Relaxed structures: LaBi2Sb2

Films of LaBi2Sb2 were cut with (001), (010) or (110) faces. Each has the bulk's composition, and bare surfaces. Indices refer to the conventional cell of the ordered crystal (Cmcm). The in-plane lattice was held at the bulk's, and all atoms relaxed.

The (010) surface of LaBi2Sb2 (Cmcm), 13.7 Å film, relaxed in PBEsol:
10
Lattice="4.7356 0 0 0 4.4808 0 0 0 24.3493" pbc="T T F"
Bi 3.552 0 6.924
Bi 1.184 2.24 6.927
Sb 3.552 2.24 9.399
La 1.184 0 9.654
Sb 3.552 0 12.139
Sb 1.184 2.24 12.21
La 3.552 2.24 14.695
Sb 1.184 0 14.95
Bi 3.552 0 17.422
Bi 1.184 2.24 17.425

The (110) surface of LaBi2Sb2 (Cmcm), 8.8 Å film, relaxed in PBEsol:
20
Lattice="4.7356 0 0 0 13.9064 0 0 0 21.297" pbc="T T F"
Bi 3.552 1.987 6.533
La 1.184 4.4 7.187
Sb 3.552 6.818 7.695
Sb 1.184 10.107 7.946
Bi 3.552 12.121 7.982
Bi 1.184 0.871 8.478
Sb 3.552 3.647 9.041
Sb 1.184 6.517 9.582
La 3.552 9.034 10.059
Bi 1.184 11.838 10.507
Bi 3.552 0.625 10.79
La 1.184 3.429 11.238
Sb 3.552 5.946 11.715
Sb 1.184 8.816 12.256
Bi 3.552 11.592 12.819
Bi 1.184 0.342 13.315
Sb 3.552 2.356 13.351
Sb 1.184 5.645 13.602
La 3.552 8.063 14.11
Bi 1.184 10.476 14.764
